Relaxed structures: SnPt2MoSe8

In SnPt2MoSe8, every Se atom was replaced by S or Te. Each began in the structure of SnPt2MoSe8, and the atoms and the lattice relaxed within its symmetry.

SnPt2MoSe8 (P2/m), unstable to distortion according to a learned potential, relaxed in rev-vdW-DF2 (VASP):
{"group": "P2/m", "cell": {"a": 6.58, "b": 3.707, "c": 10.95, "beta": 91.13}, "sites": [["Mo", "1c", 0, 0, 0.5], ["Pt", "1e", 0.5, 0.5, 0], ["Pt", "1h", 0.5, 0.5, 0.5], ["Se", "2m", 0.3318, 0, 0.6214], ["Se", "2m", 0.3543, 0, 0.1289], ["Se", "2n", 0.1673, 0.5, 0.3704], ["Se", "2n", 0.1865, 0.5, 0.8598], ["Sn", "1a", 0, 0, 0]]}

SnPt2MoS8 (P2/m), unstable to distortion according to a learned potential, relaxed in rev-vdW-DF2 (VASP):
{"group": "P2/m", "cell": {"a": 6.248, "b": 3.537, "c": 10.667, "beta": 90.79}, "sites": [["Mo", "1c", 0, 0, 0.5], ["Pt", "1e", 0.5, 0.5, 0], ["Pt", "1h", 0.5, 0.5, 0.5], ["S", "2m", 0.3309, 0, 0.6173], ["S", "2m", 0.3535, 0, 0.1243], ["S", "2n", 0.1694, 0.5, 0.3755], ["S", "2n", 0.1869, 0.5, 0.8659], ["Sn", "1a", 0, 0, 0]]}

SnPt2MoTe8 (P2/m), unstable to distortion according to a learned potential, relaxed in rev-vdW-DF2 (VASP) (doubtful: two programs disagree under rev-vdW-DF2):
{"group": "P2/m", "cell": {"a": 7.141, "b": 3.977, "c": 11.386, "beta": 91.56}, "sites": [["Mo", "1c", 0, 0, 0.5], ["Pt", "1e", 0.5, 0.5, 0], ["Pt", "1h", 0.5, 0.5, 0.5], ["Sn", "1a", 0, 0, 0], ["Te", "2m", 0.333, 0, 0.6213], ["Te", "2m", 0.3576, 0, 0.1325], ["Te", "2n", 0.1654, 0.5, 0.3674], ["Te", "2n", 0.1892, 0.5, 0.8525]]}

SnPt2MoS8 (P2/m), held on the lattice of SnPt2MoSe8, relaxed in r2SCAN+rVV10 (VASP):
{"group": "P2/m", "cell": {"a": 6.504, "b": 3.682, "c": 11.357, "beta": 91.12}, "sites": [["Mo", "1c", 0, 0, 0.5], ["Pt", "1e", 0.5, 0.5, 0], ["Pt", "1h", 0.5, 0.5, 0.5], ["S", "2m", 0.3327, 0, 0.6028], ["S", "2m", 0.3574, 0, 0.1112], ["S", "2n", 0.1695, 0.5, 0.3904], ["S", "2n", 0.187, 0.5, 0.8809], ["Sn", "1a", 0, 0, 0]]}

SnPt2MoS8 (P2/m), held on the lattice of SnPt2MoSe8, relaxed in rev-vdW-DF2 (VASP):
{"group": "P2/m", "cell": {"a": 6.58, "b": 3.707, "c": 10.95, "beta": 91.13}, "sites": [["Mo", "1c", 0, 0, 0.5], ["Pt", "1e", 0.5, 0.5, 0], ["Pt", "1h", 0.5, 0.5, 0.5], ["S", "2m", 0.3313, 0, 0.6056], ["S", "2m", 0.3587, 0, 0.1157], ["S", "2n", 0.1688, 0.5, 0.387], ["S", "2n", 0.1894, 0.5, 0.8759], ["Sn", "1a", 0, 0, 0]]}
